Trigonal SnGeIn2Te5 from first principles

This crystal was derived from SnGeBi2Te5 (R3m; itself made from Ge2Bi2Te5 by substitution) by replacing Bi by In.

How was it computed?
rev-vdW-DF2: plane-wave DFT (VASP), gave the structure

Computing times, on virtual CPUs of a shared server
Method | k-points | One run
rev-vdW-DF2 (VASP) | 8×8×8 | 3 min on 12 CPUs
rSCAN (VASP) | 8×8×8 | 10 min on 8 CPUs
One run is the wall time to compute the 9-atom cell from scratch, at fixed geometry with those k-points, plus any analysis of its bands, orbitals and charges, which differs between methods.

The density of states is a broadened average over interpolated bands, and can be 20% or more from the value at the Fermi level itself.

Where are the atoms?
Trigonal, R3m (No. 160, hexagonal axes), with a = 4.286 Å, c = 52.193 Å
Ge 3a (0, 0, 0.0884)
Sn 3a (0, 0, 0.4952)
Te 3a (0, 0, 0.6038), 3a (0, 0, 0.7960), 3a (0, 0, 0.2038), 3a (0, 0, 0.0056), 3a (0, 0, 0.3948)
In 3a (0, 0, 0.9027), 3a (0, 0, 0.3098)

What does the calculation predict?
Method | Formation energy (eV/atom) | Volume per atom (Å³) | Density of states at E_F (states/eV per atom)
rev-vdW-DF2 | −0.225 | 30.75 | 0.31

It has no band gap in rev-vdW-DF2.